Relaxed structures: AgCuO4

Films of AgCuO4 with (110) faces were cut to different thicknesses. Each has the bulk's composition, and bare surfaces. Indices refer to the conventional cell of the ordered crystal (Imma). The in-plane lattice was held at the bulk's, and all atoms relaxed.

The (110) surface of AgCuO4 (Imma), 4.1 Å film, relaxed in PBEsol (VASP):
12
Lattice="6.1498 0.0143 0 -0.734 6.1058 0 0 0 15.4153" pbc="T T F"
O 3.424 1.317 5.498
O 3.218 4.524 5.59
Ag 2.514 2.825 6.418
Cu 2.231 5.882 6.354
O 1.578 0.965 7.036
O 1.594 4.408 7.219
O 4.06 0.259 8.197
O 1.326 0.68 8.379
Ag 5.009 5.644 8.997
Cu 1.941 5.554 9.061
O 3.408 4.739 9.825
O 0.467 4.91 9.918

The (110) surface of AgCuO4 (Imma), 6.1 Å film, relaxed in PBEsol (VASP):
18
Lattice="6.1498 0.0143 0 -0.734 6.1058 0 0 0 17.4426" pbc="T T F"
O 4.362 1.833 6.314
O 2.13 1.528 6.456
Cu 3.453 0.299 6.61
Ag 3.048 3.281 6.641
O 4.115 5.069 6.722
O 1.672 4.864 6.836
O 0.73 0.163 8.476
O -0.017 3.868 8.689
Cu 1.429 5.083 8.721
Ag 4.504 5.09 8.721
O 3.61 0.192 8.754
O 2.863 3.898 8.966
O 1.187 5.302 10.606
O 4.894 5.111 10.721
Ag 0.545 0.78 10.802
Cu 0.14 3.762 10.832
O 1.463 2.533 10.987
O 5.381 2.242 11.128

The (110) surface of AgCuO4 (Imma), 8.1 Å film, relaxed in PBEsol (VASP):
24
Lattice="6.1498 0.0143 0 -0.734 6.1058 0 0 0 19.4699" pbc="T T F"
O 4.362 1.877 6.315
O 2.137 1.578 6.526
Ag 3.055 3.346 6.597
Cu 3.46 0.346 6.655
O 4.113 5.109 6.76
O 1.677 4.884 6.905
O 0.699 0.534 8.733
Cu 1.362 5.159 8.731
O 3.559 0.121 8.82
O -0.05 3.955 8.847
Ag 4.424 5.082 8.77
O 2.48 3.356 9.184
O 2.065 2.887 10.286
O 5.407 2.21 10.65
O 1.162 5.325 10.623
Ag 0.588 0.747 10.7
Cu 0.14 3.777 10.739
O 4.65 4.998 10.737
O 0.45 3.498 12.565
O 0.524 1.053 12.71
Cu 5.172 2.28 12.815
Ag 2.145 2.318 12.873
O 3.788 3.444 12.944
O 3.762 1.199 13.155
